Relaxed structures: Sb8Te9

A uniaxial stress strained Sb8Te9 along [11-20]. Positive strain is tensile. The atoms and the rest of the lattice relaxed, so that the only stress is the imposed one.

Sb8Te9 (R-3m), -2% uniaxial strain along [11-20], relaxed in PBE+D3(BJ) (VASP):
{"group": "C2/m", "cell": {"a": 7.47, "b": 4.2, "c": 33.821, "beta": 94.96}, "sites": [["Sb", "4i", 0.0865, 0.5, 0.7617], ["Sb", "4i", 0.1186, 0, 0.3549], ["Sb", "4i", 0.1475, 0.5, 0.9418], ["Sb", "4i", 0.1746, 0, 0.5233], ["Te", "2a", 0, 0, 0], ["Te", "4i", 0.0302, 0.5, 0.5939], ["Te", "4i", 0.0619, 0, 0.1874], ["Te", "4i", 0.2038, 0.5, 0.1093], ["Te", "4i", 0.2342, 0, 0.703]]}

Sb8Te9 (R-3m), -1% uniaxial strain along [11-20], relaxed in PBE+D3(BJ) (VASP):
{"group": "C2/m", "cell": {"a": 7.444, "b": 4.243, "c": 33.696, "beta": 94.56}, "sites": [["Sb", "4i", 0.0868, 0.5, 0.7617], ["Sb", "4i", 0.1184, 0, 0.355], ["Sb", "4i", 0.1475, 0.5, 0.9418], ["Sb", "4i", 0.1745, 0, 0.5233], ["Te", "2a", 0, 0, 0], ["Te", "4i", 0.0308, 0.5, 0.5939], ["Te", "4i", 0.0623, 0, 0.1874], ["Te", "4i", 0.2034, 0.5, 0.1093], ["Te", "4i", 0.2343, 0, 0.703]]}

Sb8Te9 (R-3m), +1% uniaxial strain along [11-20], relaxed in PBE+D3(BJ) (VASP):
{"group": "C2/m", "cell": {"a": 7.399, "b": 4.329, "c": 33.402, "beta": 93.85}, "sites": [["Sb", "4i", 0.0875, 0.5, 0.7619], ["Sb", "4i", 0.1182, 0, 0.355], ["Sb", "4i", 0.1472, 0.5, 0.9417], ["Sb", "4i", 0.1744, 0, 0.5233], ["Te", "2a", 0, 0, 0], ["Te", "4i", 0.0316, 0.5, 0.5938], ["Te", "4i", 0.0627, 0, 0.1872], ["Te", "4i", 0.2029, 0.5, 0.1094], ["Te", "4i", 0.2344, 0, 0.7031]]}

Sb8Te9 (R-3m), +2% uniaxial strain along [11-20], relaxed in PBE+D3(BJ) (VASP):
{"group": "C2/m", "cell": {"a": 7.377, "b": 4.371, "c": 33.255, "beta": 93.47}, "sites": [["Sb", "4i", 0.0875, 0.5, 0.7619], ["Sb", "4i", 0.1182, 0, 0.355], ["Sb", "4i", 0.1472, 0.5, 0.9416], ["Sb", "4i", 0.1743, 0, 0.5233], ["Te", "2a", 0, 0, 0], ["Te", "4i", 0.0318, 0.5, 0.5938], ["Te", "4i", 0.0629, 0, 0.1872], ["Te", "4i", 0.2027, 0.5, 0.1095], ["Te", "4i", 0.2343, 0, 0.7031]]}

Sb8Te9 (R-3m), +2% uniaxial strain along [11-20], other dimensions held, relaxed in PBE+D3(BJ) (VASP):
{"group": "C2/m", "cell": {"a": 7.423, "b": 4.371, "c": 33.545, "beta": 94.23}, "sites": [["Sb", "4i", 0.0901, 0.5, 0.7614], ["Sb", "4i", 0.1183, 0, 0.355], ["Sb", "4i", 0.1458, 0.5, 0.9419], ["Sb", "4i", 0.1751, 0, 0.5231], ["Te", "2a", 0, 0, 0], ["Te", "4i", 0.0301, 0.5, 0.5942], ["Te", "4i", 0.0588, 0, 0.1881], ["Te", "4i", 0.2056, 0.5, 0.1088], ["Te", "4i", 0.2355, 0, 0.7028]]}
